Monoclinic Bi3As5Te6 from first principles

This crystal was built from Bi4Te3 (R-3m) by replacing 62.5% of the Bi by As in an ordered pattern.

PBEsol: plane-wave DFT (VASP), gave the structure
PET-OMat-S+D3(BJ): machine-learned potential, relaxed for itself
r2SCAN: meta-GGA DFT (VASP), relaxed for itself
SG4: plane-wave DFT (VASP), relaxed for itself

Computing times, on virtual CPUs of a shared Intel Xeon server
Method | k-points | One run
PBEsol (VASP) | 6×4×2 | 3.1 min on 2 CPUs
SG4 (VASP) | 6×4×2 | 3.1 min on 2 CPUs
r2SCAN (VASP) | 6×4×2 | 3.4 min on 6 CPUs
PET-OMat-S+D3(BJ) | n/a | under 1 s on 1 CPU
One run is the wall time to compute the 14-atom cell from scratch, at fixed geometry with those k-points, plus any analysis of its bands, orbitals and charges, which differs between methods.

SG4 is a GGA for solids, built on the semiclassical atom's expansion to fourth order.

The crystal is monoclinic (Pm). Its primitive cell in POSCAR format:
Bi3As5Te6
1.0
2.0796 3.6019 0
6.2215 -3.592 -0.0071
2.0833 -1.2028 -13.2572
Te As Bi
6 5 3
Direct
0 0.0118 0.0061
0.5 0.4839 0.0141
0 0.4087 0.7302
0.5 0.9388 0.7246
0 0.5884 0.2538
0.5 0.0748 0.2602
0.5 0.6419 0.566
0 0.1506 0.5582
0.5 0.7879 0.1286
0 0.2849 0.1506
0.5 0.2133 0.8429
0.5 0.3534 0.4465
0 0.8461 0.4548
0 0.7154 0.8634

At 0 K, PET-OMat-S+D3(BJ) finds no imaginary vibration in a supercell of 28 atoms. Its PBEsol energy of mixing from Bi4Te3 and As4Te3 in the R-3m structure is +18 meV/atom.

Formation energy (eV/atom): PBEsol gives −0.030, PET-OMat-S+D3(BJ) gives −0.035, SG4 gives −0.033
Volume per atom (Å³): PBEsol gives 28.29, PET-OMat-S+D3(BJ) gives 28.50, r2SCAN gives 30.50, SG4 gives 27.71
Bulk modulus (GPa): PET-OMat-S+D3(BJ) gives 43

It has no band gap in PBEsol.